Relaxed structures: Ge

Films of Ge with (001) faces were cut to different thicknesses. Hydrogen caps every broken bond. The in-plane lattice was held at the bulk's, and all atoms relaxed.

The (001) surface of Ge (P43212), 5.3 Å film, hydrogen-capped, relaxed in PBEsol (GPAW):
17
Lattice="5.9289 0 0 0 5.9289 0 0 0 18.7528" pbc="T T F"
H 0.839 0.997 6.147
H 5.495 3.555 6.523
H 3.062 0.513 6.599
H 2.055 3.734 6.579
Ge 0.767 3.967 7.443
Ge 0.473 0.473 7.578
Ge 4.009 0.728 7.819
Ge 1 2.256 9.214
Ge 3.428 2.501 9.376
Ge 3.673 4.929 9.539
Ge 5.201 1.92 10.934
Ge 5.456 5.455 11.175
Ge 1.962 5.162 11.31
H 2.374 0.434 12.23
H 5.416 2.866 12.154
H 2.194 3.874 12.174
H 4.932 5.09 12.606

The (001) surface of Ge (P43212), 7.0 Å film, hydrogen-capped, relaxed in PBEsol (GPAW):
20
Lattice="5.9289 0 0 0 5.9289 0 0 0 20.5034" pbc="T T F"
H 0.893 1.042 6.201
H 3.099 0.616 6.512
H 5.477 3.586 6.578
H 2.04 3.764 6.617
Ge 0.757 3.999 7.49
Ge 0.479 0.514 7.62
Ge 4.009 0.8 7.764
Ge 0.994 2.291 9.279
Ge 3.436 2.507 9.398
Ge 3.704 4.961 9.444
Ge 5.189 1.997 11.06
Ge 5.457 5.471 11.105
Ge 1.971 5.255 11.224
Ge 4.885 3.764 12.739
Ge 2.485 3.479 12.884
Ge 2.207 1.035 13.013
H 3.416 0.622 13.926
H 0.925 0.8 13.887
H 5.794 3.58 13.991
H 2.071 4.006 14.303

The (001) surface of Ge (P43212), 8.8 Å film, hydrogen-capped, relaxed in PBEsol (GPAW):
23
Lattice="5.9289 0 0 0 5.9289 0 0 0 22.2541" pbc="T T F"
H 0.952 1.037 6.215
H 3.152 0.645 6.494
H 5.502 3.58 6.591
H 2.064 3.748 6.628
Ge 0.784 3.988 7.505
Ge 0.523 0.506 7.63
Ge 4.054 0.813 7.754
Ge 1.02 2.279 9.3
Ge 3.467 2.495 9.419
Ge 3.746 4.953 9.404
Ge 5.216 1.988 11.1
Ge 5.447 5.447 11.127
Ge 1.988 5.216 11.154
Ge 2.495 3.467 12.835
Ge 4.953 3.746 12.85
Ge 2.279 1.02 12.954
Ge 0.813 4.054 14.5
Ge 0.506 0.523 14.624
Ge 3.988 0.784 14.749
H 3.748 2.064 15.626
H 3.58 5.502 15.663
H 0.645 3.152 15.76
H 1.037 0.952 16.039

The (001) surface of Ge (P43212), 10.5 Å film, hydrogen-capped, relaxed in PBEsol (GPAW):
26
Lattice="5.9289 0 0 0 5.9289 0 0 0 24.0047" pbc="T T F"
H 0.953 1.016 6.218
H 3.153 0.61 6.491
H 5.502 3.557 6.593
H 2.066 3.72 6.631
Ge 0.786 3.963 7.507
Ge 0.523 0.482 7.63
Ge 4.053 0.778 7.754
Ge 1.012 2.253 9.306
Ge 3.461 2.454 9.424
Ge 3.754 4.91 9.397
Ge 5.207 1.967 11.116
Ge 1.976 5.166 11.119
Ge 5.433 5.421 11.144
Ge 2.242 0.997 12.889
Ge 2.469 3.473 12.861
Ge 4.94 3.727 12.886
Ge 0.496 0.511 14.581
Ge 0.789 3.983 14.608
Ge 3.977 0.711 14.699
Ge 1.088 2.187 16.251
Ge 3.488 2.483 16.374
Ge 3.75 4.931 16.498
H 5.03 5.173 17.374
H 2.538 5.336 17.412
H 0.189 2.354 17.514
H 3.918 1.949 17.787
